Orthorhombic Nb2WMo2 from first principles

This crystal was built from Ta2WMo2 (Fmmm; itself made from Mo by substitution) by replacing Ta by Nb.

VASP relaxed the cell in r2SCAN, with PBE PAW potentials (Nb_sv, Mo_sv, W_sv), a 450 eV cutoff, Gaussian smearing of 0.1 eV. A copy was also relaxed with PBEsol (VASP) and the machine-learned potential PET-OMAD-S.

Computing times, on virtual CPUs of a shared Intel Xeon server
Method | k-points | One run
r2SCAN (VASP) | 14×14×14 | 3.3 min on 6 CPUs
PBEsol (VASP) | 14×14×14 | 3.3 min on 4 CPUs
TPSS (VASP) | 14×14×14 | 3.7 min on 12 CPUs
PET-OMAD-S | n/a | under 1 s on 1 CPU
One run is the wall time to compute the 5-atom cell from scratch, at fixed geometry with those k-points, plus any analysis of its bands, orbitals and charges, which differs between methods.

The density of states is a broadened average over interpolated bands, and can be 20% or more from the value at the Fermi level itself.

Orthorhombic, Fmmm (No. 69), with a = 3.196 Å, b = 4.544 Å, c = 22.809 Å
Mo 8i (0, 0, 0.4039)
Nb 8i (0, 0, 0.1966)
W 4a (0, 0, 0)

At 0 K, PET-OMAD-S finds no imaginary vibration in a supercell of 80 atoms.

Property | r2SCAN | PBEsol | PET-OMAD-S
Formation energy (eV/atom) | −0.053 | −0.056 | −0.028
Volume per atom (Å³) | 16.56 | 16.19 | 16.23
Bulk modulus (GPa) | n/a | n/a | 213
Density of states at E_F (states/eV per atom) | 0.53 | 0.54 | n/a

It has no band gap in r2SCAN, and the states at the Fermi level are mainly Nb d and Mo d.